Relaxed structures: Cs2RbF3

In strained Cs2RbF3, one F atom in 15 (next to 2 Cs and 4 Rb) was replaced by O, S or Se. All runs used one cell of 30 atoms, in which the atoms and the lattice normal to the strained plane relaxed.

Cs2RbF3 (Fmmm), under -1.2% of biaxial strain in the (110) plane ({100} on the underlying cubic axes), relaxed in PBE:
{"group": "Fmmm", "cell": {"a": 5.94, "b": 6.059, "c": 17.779}, "sites": [["Cs", "8i", 0, 0, 0.3349], ["F", "4b", 0, 0, 0.5], ["F", "8i", 0, 0, 0.1599], ["Rb", "4a", 0, 0, 0]]}

Se substituting for F (next to 2 Cs and 4 Rb) in Cs2RbF3 (Fmmm), under -1.2% of biaxial strain in the (110) plane ({100} on the underlying cubic axes), 1 in 15, spin-polarized, relaxed in PBE:
{"group": "C2/m", "cell": {"a": 13.49, "b": 17.779, "c": 9.412, "beta": 132.89}, "sites": [["Cs", "4g", 0, 0.1819, 0], ["Cs", "8j", 0.1051, 0.3349, 0.8017], ["Cs", "8j", 0.1931, 0.1632, 0.5845], ["F", "4g", 0, 0.3409, 0], ["F", "4i", 0.0982, 0.5, 0.8016], ["F", "4i", 0.2276, 0, 0.6279], ["F", "8j", 0.1031, 0.1614, 0.8011], ["F", "8j", 0.1953, 0.3359, 0.5943], ["Rb", "2b", 0, 0.5, 0], ["Rb", "4i", 0.1343, 0, 0.8111], ["Rb", "4i", 0.1751, 0.5, 0.5623], ["Se", "2a", 0, 0, 0]]}
